LaCo4Pd (Cmmm)

LaCo4Pd was built from LaPd5 (P6/mmm) by replacing 80% of the Pd by Co in an ordered pattern.

r2SCAN: meta-GGA DFT (our DFT code), gave the structure
HSE06: hybrid DFT (our DFT code), relaxed for itself
PBEsol: plane-wave DFT (our DFT code), relaxed for itself
SevenNet-0: machine-learned potential, relaxed for itself

Computing times, on virtual CPUs of a shared AMD EPYC server
Method | k-points | One run
r2SCAN (our DFT code) | 8×8×8 | 2.3 min on 1 CPU
PBEsol (our DFT code) | 8×8×8 | 86 s on 1 CPU
rSCAN (VASP) | 8×8×8 | not given
HSE06 (our DFT code) | 7×7×7 | 74 s on 8 CPUs
SevenNet-0 | n/a | under 1 s on 1 CPU
PBEsol+DMFT (w2dynamics) | 8×8×8 | not given
One run is the wall time to compute the 6-atom cell from scratch, at fixed geometry with those k-points, plus any analysis of its bands, orbitals and charges, which differs between methods. DMFT's k-points and times are for primitive cells, which can have fewer atoms, and one run covers its bands and all the iterations of its loop.

r2SCAN tends to overstate a metal's moments. HSE06 tends to make a metal's bands too wide and its moments too large, so a GGA is often nearer to measurement. The density of states is a broadened average over interpolated bands, and can be 20% or more from the value at the Fermi level itself. The spins were started parallel, and another order may lie lower.

The crystal is orthorhombic (Cmmm). Its primitive cell in fractional coordinates:
a, b, c = 5.426, 4.782, 3.999 Å; α, β, γ = 90°, 90°, 116.14°
Co 0.3967 0.6984 0
Co 0.6033 0.3016 0
Co 0.5 0 0.5
Co 0.5 0.5 0.5
Pd 0 0.5 0.5
La 0 0 0

At 0 K, r2SCAN finds it unstable, with imaginary vibration at the zone centre (down to 67i cm⁻¹), though PBEsol finds no imaginary vibration at the zone centre.

Property | Method and value
Formation energy (eV/atom) | r2SCAN gives −0.205, HSE06 gives −0.365, PBEsol gives −0.145, SevenNet-0 gives −0.209
Spin moment per atom (μB) | r2SCAN gives 1.06, HSE06 gives 1.12, PBEsol gives 0.96
Volume per atom (Å³) | r2SCAN gives 15.53, HSE06 gives 16.25, PBEsol gives 14.78, SevenNet-0 gives 15.35
Bulk modulus (GPa) | PBEsol gives 147, SevenNet-0 gives 110
Density of states within 0.4 eV of E_F (states/eV per atom) | r2SCAN gives 0.69, HSE06 gives 0.40, PBEsol gives 1.13

It has no band gap in r2SCAN, and the states at the Fermi level are mainly Co d. It has none in HSE06 either. Dynamical mean-field theory (PBEsol+DMFT in w2dynamics; U = 7.3 eV and J = 0.88 eV on Co d; U = 5.1 eV and J = 0.7 eV on Pd d; no 4f states) describes the paramagnet at 600 K. Such results depend on U and J. The paramagnet is a metal whose quasiparticles are damped, so its mass enhancement is rough. It has a mass enhancement of 2.7 and unscreened d moments of up to 1.0 μB.